Relaxed structures: Mn3SnN

Biaxial strain was applied to Mn3SnN in the (0001) plane. Positive strain is tensile. Indices refer to the conventional cell of the ordered crystal (R-3m). On the cubic axes of the simpler crystal in which Mn and Sn aren't told apart, (0001) is of the type {111}. The atoms and the rest of the lattice relaxed, so that the only stress is the imposed one.

Mn3SnN (R-3m), +0.8% biaxial strain in the (0001) plane, spin-polarized, relaxed in PBE:
{"group": "R-3m", "cell": {"a": 5.6, "c": 7.043}, "sites": [["Mn", "9e", 0, 0.5, 0], ["N", "3b", 0, 0, 0.5], ["Sn", "3a", 0, 0, 0]]}

Mn3SnN (R-3m), +1.6% biaxial strain in the (0001) plane, spin-polarized, relaxed in PBE:
{"group": "R-3m", "cell": {"a": 5.645, "c": 7.013}, "sites": [["Mn", "9e", 0, 0.5, 0], ["N", "3b", 0, 0, 0.5], ["Sn", "3a", 0, 0, 0]]}

Mn3SnN (R-3m), +2.4% biaxial strain in the (0001) plane, spin-polarized, relaxed in PBE:
{"group": "R-3m", "cell": {"a": 5.689, "c": 6.984}, "sites": [["Mn", "9e", 0, 0.5, 0], ["N", "3b", 0, 0, 0.5], ["Sn", "3a", 0, 0, 0]]}

Mn3SnN (R-3m), +2.4% biaxial strain in the (0001) plane, other dimensions held, spin-polarized, relaxed in PBE:
{"group": "R-3m", "cell": {"a": 5.689, "c": 7.071}, "sites": [["Mn", "9e", 0, 0.5, 0], ["N", "3b", 0, 0, 0.5], ["Sn", "3a", 0, 0, 0]]}
